Orthorhombic GeTiCSn from first principles

GeTiCSn was modelled from GeSiCSn (Pmm2; itself made from SiC by substitution) by replacing Si by Pb, then replacing Pb by Ti.

How was it computed?
We optimised the atoms and lattice with plane-wave PBE in GPAW, keeping the symmetry. For comparison we relaxed it with the machine-learned potential MACE-MPA-0.

Computing times, on virtual CPUs of a shared server
Method | k-points | One run
PBE (GPAW) | 10×9×6 | 2.5 min on 2 CPUs
r2SCAN+rVV10 (VASP) | 10×9×6 | not given
MACE-MPA-0 | n/a | under 1 s on 1 CPU
One run is the wall time to compute the 4-atom cell from scratch, at fixed geometry with those k-points, plus any analysis of its bands, orbitals and charges, which differs between methods.

The cell's proportions changed by 32% as it relaxed. The density of states is a broadened average over interpolated bands, and can be 20% or more from the value at the Fermi level itself. The formation energy's elemental references include diamond-cubic C. The Fermi velocity is from interpolated bands, which at times puts it 10 to 20% too low.

Where are the atoms?
The crystal is orthorhombic (Pmm2). Its primitive cell in POSCAR format:
GeTiCSn
1.0
3.4605 0 0
0 3.4461 0
0 0 6.5741
C Ti Ge Sn
1 1 1 1
Direct
0 0 0.9831
0 0.5 0.8235
0.5 0.5 0.5131
0.5 0 0.1803

What does the calculation predict?
Formation energy (eV/atom): PBE gives 0.358, MACE-MPA-0 gives 0.248
Volume per atom (Å³): PBE gives 19.60, MACE-MPA-0 gives 19.57
Bulk modulus (GPa): MACE-MPA-0 gives 68
Density of states at E_F (states/eV per atom): PBE gives 0.59
Mean Fermi velocity (10⁵ m/s): PBE gives 3.7

It has no band gap in PBE, and the states at the Fermi level are mainly Ti d.

What is known of its stability?
At 0 K, local-orbital PBE in the program CP2K finds it unstable, with imaginary vibration at the zone centre (down to 46i cm⁻¹). In PBE it is unstable against its elements.